Relaxed structures: Ti3VFe4

Films of Ti3VFe4 with (110) faces were cut to different thicknesses. Each has the bulk's composition, and bare surfaces. The in-plane lattice was held at the bulk's, and all atoms relaxed.

The (110) surface of Ti3VFe4 (P4/mmm), 4.1 Å film, spin-polarized, relaxed in PBEsol:
16
Lattice="11.5677 0 0 0 4.0974 0 0 0 15.0478" pbc="T T F"
Ti 0 2.049 6.483
Ti 2.906 2.049 6.46
Ti 8.662 2.049 6.46
V 5.784 2.049 6.579
Fe 1.474 0 6.7
Fe 4.424 0 6.706
Fe 7.144 0 6.706
Fe 10.093 0 6.7
Fe 1.474 2.049 8.348
Fe 4.424 2.049 8.342
Fe 7.144 2.049 8.342
Fe 10.093 2.049 8.348
V 5.784 0 8.469
Ti 0 0 8.565
Ti 2.906 0 8.588
Ti 8.662 0 8.588

The (110) surface of Ti3VFe4 (P4/mmm), 6.1 Å film, spin-polarized, relaxed in PBEsol:
24
Lattice="11.5677 0 0 0 4.0974 0 0 0 17.0956" pbc="T T F"
Ti 2.914 2.049 6.411
Ti 8.654 2.049 6.411
Ti 0 2.049 6.453
Fe 1.468 0 6.615
Fe 10.1 0 6.615
V 5.784 2.049 6.586
Fe 4.437 0 6.674
Fe 7.131 0 6.674
Ti 0 0 8.548
Ti 2.893 0 8.548
V 5.784 0 8.548
Ti 8.675 0 8.548
Fe 1.479 2.049 8.548
Fe 4.401 2.049 8.548
Fe 7.167 2.049 8.548
Fe 10.088 2.049 8.548
Fe 4.437 0 10.422
Fe 7.131 0 10.422
Fe 1.468 0 10.481
Fe 10.1 0 10.481
V 5.784 2.049 10.509
Ti 0 2.049 10.643
Ti 2.914 2.049 10.685
Ti 8.654 2.049 10.685

The (110) surface of Ti3VFe4 (P4/mmm), 8.2 Å film, spin-polarized, relaxed in PBEsol:
32
Lattice="11.5677 0 0 0 4.0974 0 0 0 19.1434" pbc="T T F"
Ti 0 2.049 6.431
Ti 2.923 2.049 6.407
Ti 8.645 2.049 6.407
Fe 1.471 0 6.638
Fe 10.097 0 6.638
V 5.784 2.049 6.601
Fe 4.445 0 6.729
Fe 7.123 0 6.729
Ti 0 0 8.517
Ti 2.886 0 8.522
V 5.784 0 8.55
Ti 8.682 0 8.522
Fe 1.469 2.049 8.519
Fe 4.402 2.049 8.549
Fe 7.166 2.049 8.549
Fe 10.099 2.049 8.519
Fe 1.469 0 10.625
Fe 4.402 0 10.594
Fe 7.166 0 10.594
Fe 10.099 0 10.625
Ti 0 2.049 10.627
Ti 2.886 2.049 10.622
V 5.784 2.049 10.594
Ti 8.682 2.049 10.622
Fe 4.445 2.049 12.415
Fe 7.123 2.049 12.415
V 5.784 0 12.542
Fe 1.471 2.049 12.505
Fe 10.097 2.049 12.505
Ti 0 0 12.713
Ti 2.923 0 12.737
Ti 8.645 0 12.737

The (110) surface of Ti3VFe4 (P4/mmm), 10.2 Å film, spin-polarized, relaxed in PBEsol:
40
Lattice="11.5677 0 0 0 4.0974 0 0 0 21.1912" pbc="T T F"
Ti 0 2.049 6.394
Ti 2.923 2.049 6.393
Ti 8.644 2.049 6.393
Fe 1.474 0 6.64
Fe 10.094 0 6.64
V 5.784 2.049 6.601
Fe 4.449 0 6.747
Fe 7.119 0 6.747
Ti 0 0 8.497
Ti 2.89 0 8.517
Ti 8.678 0 8.517
Fe 1.472 2.049 8.528
Fe 10.095 2.049 8.528
V 5.784 0 8.561
Fe 4.406 2.049 8.586
Fe 7.161 2.049 8.586
Fe 1.461 0 10.596
Fe 4.407 0 10.596
Fe 7.161 0 10.596
Fe 10.107 0 10.596
Ti 0 2.049 10.596
Ti 2.883 2.049 10.596
V 5.784 2.049 10.596
Ti 8.685 2.049 10.596
V 5.784 0 12.63
Fe 4.406 2.049 12.605
Fe 7.161 2.049 12.605
Ti 0 0 12.694
Ti 2.89 0 12.674
Ti 8.678 0 12.674
Fe 1.472 2.049 12.664
Fe 10.095 2.049 12.664
Fe 4.449 0 14.444
Fe 7.119 0 14.444
Fe 1.474 0 14.552
Fe 10.094 0 14.552
V 5.784 2.049 14.59
Ti 0 2.049 14.797
Ti 2.923 2.049 14.799
Ti 8.644 2.049 14.799
